Crystal record: CrV3 (P4/nmm)

This crystal was derived from TiV3 (P4/nmm) by replacing Ti by Hf, then replacing Hf by Cr.

Structure relaxed by PBEsol in our DFT code. Relaxed separately: the hybrid HISS+SOC (our DFT code), the machine-learned potential SevenNet-l3i5 and r2SCAN (our DFT code).

Computing times, on virtual CPUs of a shared AMD EPYC server
Method | k-points | One run
PBEsol (our DFT code) | 11×11×3 | 19 s on 1 CPU
r2SCAN (our DFT code) | 11×11×3 | 28 s on 1 CPU
MS1 (VASP) | 11×11×3 | not given
HISS+SOC (our DFT code) | 9×9×3 | 4 min on 12 CPUs
RPA@r2SCAN (VASP) | n/a | not given
SevenNet-l3i5 | n/a | under 1 s on 1 CPU
One run is the wall time to compute the 8-atom cell from scratch, at fixed geometry with those k-points, plus any analysis of its bands, orbitals and charges, which differs between methods. The RPA's time for a cell covers about twenty starts of its program, on the primitive cell and several k-meshes, which count as one run.

PBEsol: This metal's shear constants change too much with the k-mesh or smearing to give. The properties listed below are for a state with no moment on Cr. HISS+SOC tends to make a metal's bands too wide and its moments too large, so a GGA is often nearer to measurement. HISS is a doubly range-separated hybrid on PBE, with exact exchange only at middle range. The density of states is a broadened average over interpolated bands, and can be 20% or more from the value at the Fermi level itself.

The crystal is tetragonal (P4/nmm). Its primitive cell in fractional coordinates:
a, b, c = 2.909, 2.909, 11.758 Å; α, β, γ = 90°, 90°, 90°
Cr 0.5 0 0.0582
Cr 0 0.5 0.9418
V 0.5 0 0.3085
V 0 0.5 0.6915
V 0.5 0 0.5638
V 0 0.5 0.4362
V 0.5 0 0.8195
V 0 0.5 0.1805

Formation energy (eV/atom): PBEsol gives −0.026, SevenNet-l3i5 gives −0.050, r2SCAN gives 0.043
Volume per atom (Å³): PBEsol gives 12.44, HISS+SOC gives 12.45, SevenNet-l3i5 gives 12.87, r2SCAN gives 12.71
Bulk modulus (GPa): PBEsol gives 216, SevenNet-l3i5 gives 201, r2SCAN gives 212
Density of states at E_F (states/eV per atom): PBEsol gives 1.31, HISS+SOC gives 0.89, r2SCAN gives 1.28
Highest phonon at Γ (cm⁻¹): PBEsol gives 317, SevenNet-l3i5 gives 264, r2SCAN gives 321

It has no band gap in PBEsol, and the states at the Fermi level are mainly V d. It has none in HISS+SOC either.

At 0 K, PBEsol finds no imaginary vibration at the zone centre. The RPA's numerical error is about 5 meV per atom in a crystal with a clear gap and 15 in one without, or at times three times that, so it doesn't resolve smaller differences. Its formation energies count from magnetic elements whose own energies can be 0.1 to 0.2 eV per atom off. In RPA@r2SCAN (VASP), at the PBEsol geometry and so with some strain energy, this crystal's formation energy from the elements is 0.003 eV/atom.